Relaxed structures: CuAg3Hg2Si2S8

Hydrostatic pressure was applied to CuAg3Hg2Si2S8. The atoms and the lattice relaxed at each pressure.

CuAg3Hg2Si2S8 (P1), at 0.5 GPa, relaxed in HSE06 (VASP):
16
Lattice="7.6901 0.0077 -0.0083 0.0062 6.8815 -0.0237 -0.0067 -0.0231 6.524" pbc="T T T"
Ag 1.871 5.702 0.035
Ag 5.787 5.794 0.096
S 7.565 2.09 2.052
S 3.986 2.606 2.534
S 2.128 5.612 2.533
S 5.565 5.803 2.589
Hg 7.651 4.359 3.214
Si 3.884 4.629 3.23
Ag 1.971 1.211 3.252
Cu 5.743 1.214 3.263
S 3.857 4.67 5.343
S 5.978 1.188 5.586
S 1.717 1.196 5.783
S 7.644 4.215 5.773
Si 7.653 2.212 6.439
Hg 3.89 2.42 6.507

CuAg3Hg2Si2S8 (P1), at 0.5 GPa, relaxed in PBEsol (VASP):
16
Lattice="7.6443 0.0219 -0.0045 0.0191 6.7194 -0.0155 -0.0036 -0.0149 6.4636" pbc="T T T"
Hg 3.893 2.381 0.006
Ag 1.867 5.542 0.055
Ag 5.739 5.666 0.114
S 7.516 2.002 2.063
S 3.97 2.494 2.536
S 2.111 5.531 2.493
S 5.563 5.719 2.546
Ag 1.948 1.23 3.24
Cu 5.715 1.2 3.232
Hg 7.631 4.268 3.201
Si 3.873 4.544 3.201
S 3.842 4.615 5.323
S 5.943 1.15 5.491
S 1.738 1.148 5.707
S 7.598 4.195 5.74
Si 7.618 2.171 6.379

CuAg3Hg2Si2S8 (P1), at 0.5 GPa, relaxed in r2SCAN (VASP):
16
Lattice="7.6907 0.021 -0.0062 0.0181 6.8063 -0.0255 -0.0049 -0.0246 6.529" pbc="T T T"
Hg 3.924 2.415 0.004
Ag 1.876 5.632 0.047
Ag 5.768 5.755 0.118
S 7.553 2.035 2.045
S 2.135 5.566 2.523
S 4.003 2.56 2.554
S 5.579 5.777 2.585
Hg 7.669 4.303 3.236
Si 3.896 4.598 3.233
Ag 1.968 1.227 3.259
Cu 5.741 1.214 3.26
S 3.864 4.645 5.345
S 5.996 1.17 5.542
S 1.735 1.175 5.77
S 7.642 4.206 5.796
Si 7.663 2.189 6.434

CuAg3Hg2Si2S8 (P1), at 1 GPa, relaxed in HSE06 (VASP):
16
Lattice="7.667 0.0099 -0.0084 0.0081 6.861 -0.0244 -0.0068 -0.0238 6.5113" pbc="T T T"
Ag 1.864 5.685 0.037
Ag 5.77 5.779 0.099
S 7.542 2.082 2.048
S 3.976 2.598 2.528
S 2.12 5.599 2.528
S 5.551 5.791 2.583
Ag 1.968 1.211 3.246
Hg 7.63 4.347 3.207
Si 3.872 4.617 3.224
Cu 5.725 1.211 3.256
S 3.846 4.659 5.334
S 5.961 1.182 5.571
S 1.716 1.189 5.769
S 7.621 4.206 5.76
Si 7.632 2.205 6.425
Hg 3.881 2.411 6.494

CuAg3Hg2Si2S8 (P1), at 1 GPa, relaxed in PBEsol (VASP):
16
Lattice="7.6229 0.025 -0.0045 0.0218 6.702 -0.0159 -0.0036 -0.0153 6.454" pbc="T T T"
Hg 3.886 2.376 0.006
Ag 1.86 5.527 0.058
Ag 5.722 5.654 0.117
S 7.496 1.997 2.058
S 3.96 2.489 2.53
S 2.105 5.522 2.49
S 5.552 5.708 2.542
Ag 1.945 1.232 3.238
Cu 5.699 1.199 3.228
Hg 7.613 4.257 3.196
Si 3.863 4.535 3.196
S 3.832 4.605 5.314
S 5.929 1.146 5.48
S 1.739 1.143 5.698
S 7.576 4.188 5.73
Si 7.599 2.167 6.368

CuAg3Hg2Si2S8 (P1), at 1 GPa, relaxed in r2SCAN (VASP):
16
Lattice="7.6685 0.0251 -0.0062 0.0218 6.7867 -0.0261 -0.005 -0.0252 6.5187" pbc="T T T"
Hg 3.92 2.409 0.005
Ag 1.866 5.616 0.05
Ag 5.746 5.743 0.121
S 7.534 2.03 2.04
S 3.994 2.552 2.548
S 2.128 5.555 2.518
S 5.568 5.763 2.581
Hg 7.652 4.292 3.231
Si 3.887 4.588 3.227
Ag 1.965 1.229 3.256
Cu 5.728 1.211 3.254
S 3.852 4.634 5.336
S 5.982 1.166 5.529
S 1.737 1.171 5.76
S 7.617 4.2 5.785
Si 7.644 2.185 6.422

CuAg3Hg2Si2S8 (P1), at 1.5 GPa, relaxed in HSE06 (VASP):
16
Lattice="7.648 0.012 -0.0085 0.0099 6.8415 -0.0251 -0.0068 -0.0245 6.4995" pbc="T T T"
Ag 1.858 5.668 0.039
Ag 5.755 5.765 0.101
S 7.524 2.075 2.044
S 3.968 2.59 2.522
S 2.113 5.587 2.522
S 5.539 5.778 2.578
Ag 1.965 1.211 3.241
Cu 5.71 1.208 3.25
Hg 7.612 4.336 3.2
Si 3.863 4.607 3.218
S 3.836 4.648 5.325
S 5.947 1.176 5.557
S 7.601 4.198 5.748
S 1.716 1.183 5.756
Si 7.615 2.199 6.413
Hg 3.875 2.403 6.482

CuAg3Hg2Si2S8 (P1), at 1.5 GPa, relaxed in PBEsol (VASP):
16
Lattice="7.6022 0.0283 -0.0046 0.0247 6.6848 -0.0161 -0.0037 -0.0155 6.4451" pbc="T T T"
Hg 3.881 2.371 0.005
Ag 1.854 5.511 0.061
Ag 5.705 5.643 0.12
S 7.476 1.992 2.053
S 3.95 2.484 2.524
S 2.098 5.513 2.486
S 5.54 5.696 2.539
Ag 1.94 1.234 3.237
Cu 5.683 1.199 3.224
Hg 7.597 4.247 3.19
Si 3.854 4.526 3.191
S 3.822 4.596 5.307
S 5.915 1.142 5.469
S 1.74 1.139 5.69
S 7.554 4.182 5.719
Si 7.582 2.164 6.358

CuAg3Hg2Si2S8 (P1), at 1.5 GPa, relaxed in r2SCAN (VASP):
16
Lattice="7.6472 0.0292 -0.0063 0.0253 6.7674 -0.0267 -0.005 -0.0257 6.5088" pbc="T T T"
Hg 3.918 2.402 0.005
Ag 1.858 5.6 0.052
Ag 5.726 5.731 0.124
S 7.513 2.025 2.035
S 3.984 2.546 2.543
S 2.121 5.545 2.514
S 5.557 5.75 2.576
Cu 5.713 1.208 3.248
Hg 7.637 4.282 3.226
Si 3.878 4.577 3.222
Ag 1.96 1.231 3.254
S 3.84 4.624 5.328
S 5.969 1.161 5.516
S 1.74 1.167 5.75
S 7.593 4.194 5.775
Si 7.627 2.182 6.411
